Crystal record: AlNbO4 (Cmmm)

The starting structure is that of SnO2 (Pnnm), with Sn replaced by equal parts of Al and Nb in one ordered arrangement.

How was it computed?
The geometry is from LDA (VASP, 520 eV cutoff) under symmetry constraints. Single-point runs followed with G0W0@PBE (VASP). Values from the machine-learned potential SevenNet-l3i5 and r2SCAN (VASP) follow a separate relaxation.

Computing times, on virtual CPUs of a shared server
Method | k-points | One run
LDA (VASP) | 5×8×5 | not given
r2SCAN (VASP) | 5×8×5 | not given
HSE06@PBE (GPAW) | 3×5×3 | 2.1 min on 2 CPUs
G0W0@PBE (VASP) | 3×4×3 | not given
SevenNet-l3i5 | n/a | under 1 s on 1 CPU
One run is the wall time to compute the 6-atom cell from scratch, at fixed geometry with those k-points, plus any analysis of its bands, orbitals and charges, which differs between methods.

The G0W0@PBE gap is rough, as its k-mesh is coarse.

What does the calculation predict?
Band gap (eV): LDA gives 1.39, G0W0@PBE gives 3.03, r2SCAN gives 1.63
Formation energy (eV/atom): LDA gives −3.209, SevenNet-l3i5 gives −2.676, r2SCAN gives −2.969
Volume per atom (Å³): LDA gives 10.09, SevenNet-l3i5 gives 10.68, r2SCAN gives 10.48
Mean static permittivity: LDA gives 142.7
Bulk modulus (GPa): LDA gives 239, SevenNet-l3i5 gives 203
Harmonic-mean electron mass (m_e): LDA gives 0.846, r2SCAN gives 0.903

In LDA the gap is direct; the valence edge is mainly O p; the conduction edge is mainly Nb d.

What has been measured?
A sample of this composition has been made, with a cell that fits C2/m (Powder Diffraction, 1991).

What is known of its stability?
At 0 K, LDA finds no imaginary vibration at the zone centre, though local-orbital PBE in the program SIESTA finds it unstable, with imaginary vibration at the zone centre (down to 86i cm⁻¹).

Where are the atoms?
Orthorhombic, Cmmm (No. 65), with a = 6.340 Å, b = 6.448 Å, c = 2.961 Å
O 4i (0, 0.298, 0), 4h (0.192, 0, 1/2)
Al 2a (0, 0, 0)
Nb 2c (0, 1/2, 1/2)

Nb has 6 O at 1.95 to 1.97 Å; Al has 6 O at 1.92 Å.